Relaxed structures: LiHg

In LiHg, one Hg atom in 16 was replaced by Ag, Au or Pb. All runs used one cell of 32 atoms, in which the atoms and the lattice relaxed.

LiHg (Pm-3m), relaxed in optB88-vdW (CP2K):
{"group": "Pm-3m", "cell": {"a": 3.361}, "sites": [["Hg", "1a", 0, 0, 0], ["Li", "1b", 0.5, 0.5, 0.5]]}

Ag substituting for Hg in LiHg (Pm-3m), 1 in 16, relaxed in r2SCAN (VASP):
{"group": "Fm-3m", "cell": {"a": 13.123}, "sites": [["Ag", "4a", 0, 0, 0], ["Hg", "4b", 0, 0, 0.5], ["Hg", "8c", 0.25, 0.25, 0.25], ["Hg", "24d", 0, 0.25, 0.25], ["Hg", "24e", 0, 0, 0.2458], ["Li", "32f", 0.1241, 0.1241, 0.3759], ["Li", "32f", 0.1243, 0.1243, 0.1243]]}

Ag substituting for Hg in LiHg (Pm-3m), 1 in 16, relaxed in PBEsol (Quantum ESPRESSO):
{"group": "Fm-3m", "cell": {"a": 12.989}, "sites": [["Ag", "4a", 0, 0, 0], ["Hg", "4b", 0, 0, 0.5], ["Hg", "8c", 0.25, 0.25, 0.25], ["Hg", "24d", 0, 0.25, 0.25], ["Hg", "24e", 0, 0, 0.2464], ["Li", "32f", 0.1242, 0.1242, 0.1242], ["Li", "32f", 0.1244, 0.1244, 0.3756]]}

Ag substituting for Hg in LiHg (Pm-3m), 1 in 16, relaxed in optB88-vdW (CP2K):
{"group": "Fm-3m", "cell": {"a": 13.372}, "sites": [["Ag", "4a", 0, 0, 0], ["Hg", "4b", 0, 0, 0.5], ["Hg", "8c", 0.25, 0.25, 0.25], ["Hg", "24d", 0, 0.25, 0.25], ["Hg", "24e", 0, 0, 0.2465], ["Li", "32f", 0.1236, 0.1236, 0.1236], ["Li", "32f", 0.1243, 0.1243, 0.3757]]}

Au substituting for Hg in LiHg (Pm-3m), 1 in 16, relaxed in r2SCAN (VASP):
{"group": "Fm-3m", "cell": {"a": 13.115}, "sites": [["Au", "4a", 0, 0, 0], ["Hg", "4b", 0, 0, 0.5], ["Hg", "8c", 0.25, 0.25, 0.25], ["Hg", "24d", 0, 0.25, 0.25], ["Hg", "24e", 0, 0, 0.2494], ["Li", "32f", 0.1208, 0.1208, 0.1208], ["Li", "32f", 0.1255, 0.1255, 0.3745]]}

Au substituting for Hg in LiHg (Pm-3m), 1 in 16, relaxed in PBEsol (Quantum ESPRESSO):
{"group": "Fm-3m", "cell": {"a": 12.98}, "sites": [["Au", "4a", 0, 0, 0], ["Hg", "4b", 0, 0, 0.5], ["Hg", "8c", 0.25, 0.25, 0.25], ["Hg", "24d", 0, 0.25, 0.25], ["Hg", "24e", 0, 0, 0.2485], ["Li", "32f", 0.1219, 0.1219, 0.1219], ["Li", "32f", 0.125, 0.125, 0.375]]}

Au substituting for Hg in LiHg (Pm-3m), 1 in 16, relaxed in optB88-vdW (CP2K):
{"group": "Fm-3m", "cell": {"a": 13.36}, "sites": [["Au", "4a", 0, 0, 0], ["Hg", "4b", 0, 0, 0.5], ["Hg", "8c", 0.25, 0.25, 0.25], ["Hg", "24d", 0, 0.25, 0.25], ["Hg", "24e", 0, 0, 0.2496], ["Li", "32f", 0.1203, 0.1203, 0.1203], ["Li", "32f", 0.1253, 0.1253, 0.3747]]}

Pb substituting for Hg in LiHg (Pm-3m), 1 in 16, relaxed in r2SCAN (VASP):
{"group": "Fm-3m", "cell": {"a": 13.254}, "sites": [["Hg", "4b", 0, 0, 0.5], ["Hg", "8c", 0.25, 0.25, 0.25], ["Hg", "24d", 0, 0.25, 0.25], ["Hg", "24e", 0, 0, 0.25], ["Li", "32f", 0.1244, 0.1244, 0.3756], ["Li", "32f", 0.1268, 0.1268, 0.1268], ["Pb", "4a", 0, 0, 0]]}

Pb substituting for Hg in LiHg (Pm-3m), 1 in 16, relaxed in PBEsol (Quantum ESPRESSO):
{"group": "Fm-3m", "cell": {"a": 13.107}, "sites": [["Hg", "4b", 0, 0, 0.5], ["Hg", "8c", 0.25, 0.25, 0.25], ["Hg", "24d", 0, 0.25, 0.25], ["Hg", "24e", 0, 0, 0.25], ["Li", "32f", 0.1247, 0.1247, 0.3753], ["Li", "32f", 0.1275, 0.1275, 0.1275], ["Pb", "4a", 0, 0, 0]]}

Pb substituting for Hg in LiHg (Pm-3m), 1 in 16, relaxed in optB88-vdW (CP2K):
{"group": "Fm-3m", "cell": {"a": 13.509}, "sites": [["Hg", "4b", 0, 0, 0.5], ["Hg", "8c", 0.25, 0.25, 0.25], ["Hg", "24d", 0, 0.25, 0.25], ["Hg", "24e", 0, 0, 0.2505], ["Li", "32f", 0.1247, 0.1247, 0.3753], ["Li", "32f", 0.1277, 0.1277, 0.1277], ["Pb", "4a", 0, 0, 0]]}
